Relaxed structures: Mg2Cd2SeTe3

In Mg2Cd2SeTe3, one Te atom in 12 (site 1 of 3) was replaced by Sb or Bi. All runs used one cell of 32 atoms, in which the atoms and the lattice relaxed.

Mg2Cd2SeTe3 (R3m), relaxed in r2SCAN (VASP):
{"group": "R3m", "cell": {"a": 4.517, "c": 44.274}, "sites": [["Cd", "3a", 0, 0, 0.501], ["Cd", "3a", 0, 0, 0.9956], ["Mg", "3a", 0, 0, 0.2545], ["Mg", "3a", 0, 0, 0.7492], ["Se", "3a", 0, 0, 0.9354], ["Te", "3a", 0, 0, 0.1913], ["Te", "3a", 0, 0, 0.437], ["Te", "3a", 0, 0, 0.686]]}

Mg2Cd2SeTe3 (R3m), relaxed in PBEsol (VASP):
{"group": "R3m", "cell": {"a": 4.494, "c": 43.907}, "sites": [["Cd", "3a", 0, 0, 0.5013], ["Cd", "3a", 0, 0, 0.9956], ["Mg", "3a", 0, 0, 0.2547], ["Mg", "3a", 0, 0, 0.7492], ["Se", "3a", 0, 0, 0.9353], ["Te", "3a", 0, 0, 0.1911], ["Te", "3a", 0, 0, 0.4373], ["Te", "3a", 0, 0, 0.6856]]}

Sb substituting for Te (site 1 of 3) in Mg2Cd2SeTe3 (R3m), 1 in 12, spin-polarized, relaxed in r2SCAN (VASP):
{"group": "R3m", "cell": {"a": 8.99, "c": 44.653}, "sites": [["Cd", "3a", 0, 0, 0.0047], ["Cd", "3a", 0, 0, 0.4987], ["Cd", "9b", 0.0015, 0.5007, 0.0044], ["Cd", "9b", 0.0106, 0.5053, 0.5], ["Mg", "3a", 0, 0, 0.251], ["Mg", "3a", 0, 0, 0.7441], ["Mg", "9b", 0.001, 0.5005, 0.2513], ["Mg", "9b", 0.1668, 0.3337, 0.079], ["Sb", "3a", 0, 0, 0.8065], ["Se", "3a", 0, 0, 0.0645], ["Se", "9b", 0.0024, 0.5012, 0.064], ["Te", "3a", 0, 0, 0.3134], ["Te", "3a", 0, 0, 0.5625], ["Te", "9b", 0, 0.5, 0.5633], ["Te", "9b", 0.0001, 0.5001, 0.314], ["Te", "9b", 0.0029, 0.5014, 0.8089]]}

Sb substituting for Te (site 1 of 3) in Mg2Cd2SeTe3 (R3m), 1 in 12, spin-polarized, relaxed in PBEsol (VASP):
{"group": "R3m", "cell": {"a": 8.94, "c": 44.316}, "sites": [["Cd", "3a", 0, 0, 0.0047], ["Cd", "3a", 0, 0, 0.4982], ["Cd", "9b", 0.0016, 0.5008, 0.0045], ["Cd", "9b", 0.0113, 0.5056, 0.4998], ["Mg", "3a", 0, 0, 0.2511], ["Mg", "3a", 0, 0, 0.7438], ["Mg", "9b", 0.0014, 0.5007, 0.2514], ["Mg", "9b", 0.1668, 0.3335, 0.0789], ["Sb", "3a", 0, 0, 0.8065], ["Se", "3a", 0, 0, 0.0645], ["Se", "9b", 0.0024, 0.5012, 0.064], ["Te", "3a", 0, 0, 0.3138], ["Te", "3a", 0, 0, 0.5619], ["Te", "9b", 0.0001, 0.5001, 0.563], ["Te", "9b", 0.0003, 0.5001, 0.3144], ["Te", "9b", 0.0037, 0.5018, 0.8092]]}

Bi substituting for Te (site 1 of 3) in Mg2Cd2SeTe3 (R3m), 1 in 12, spin-polarized, relaxed in r2SCAN (VASP):
{"group": "R3m", "cell": {"a": 9.001, "c": 44.752}, "sites": [["Bi", "3a", 0, 0, 0.1943], ["Cd", "3a", 0, 0, 0.5013], ["Cd", "3a", 0, 0, 0.9954], ["Cd", "9b", 0.1675, 0.3351, 0.3291], ["Cd", "9b", 0.1693, 0.3386, 0.8327], ["Mg", "3a", 0, 0, 0.2577], ["Mg", "3a", 0, 0, 0.7487], ["Mg", "9b", 0.1667, 0.3335, 0.5876], ["Mg", "9b", 0.1674, 0.3349, 0.082], ["Se", "3a", 0, 0, 0.9356], ["Se", "9b", 0.1682, 0.3364, 0.2696], ["Te", "3a", 0, 0, 0.4376], ["Te", "3a", 0, 0, 0.6865], ["Te", "9b", 0.0003, 0.5002, 0.4362], ["Te", "9b", 0.1667, 0.3335, 0.0193], ["Te", "9b", 0.1679, 0.3358, 0.5244]]}

Bi substituting for Te (site 1 of 3) in Mg2Cd2SeTe3 (R3m), 1 in 12, spin-polarized, relaxed in PBEsol (VASP):
{"group": "R3m", "cell": {"a": 8.951, "c": 44.414}, "sites": [["Bi", "3a", 0, 0, 0.8056], ["Cd", "3a", 0, 0, 0.0046], ["Cd", "3a", 0, 0, 0.4983], ["Cd", "9b", 0.0021, 0.501, 0.0043], ["Cd", "9b", 0.0062, 0.5031, 0.5005], ["Mg", "3a", 0, 0, 0.2513], ["Mg", "3a", 0, 0, 0.7418], ["Mg", "9b", 0.0004, 0.5002, 0.7456], ["Mg", "9b", 0.0021, 0.5011, 0.2515], ["Se", "3a", 0, 0, 0.0644], ["Se", "9b", 0.0034, 0.5017, 0.0638], ["Te", "3a", 0, 0, 0.3138], ["Te", "3a", 0, 0, 0.5619], ["Te", "9b", 0.0003, 0.5002, 0.3144], ["Te", "9b", 0.0031, 0.5016, 0.8092], ["Te", "9b", 0.1667, 0.3334, 0.8968]]}
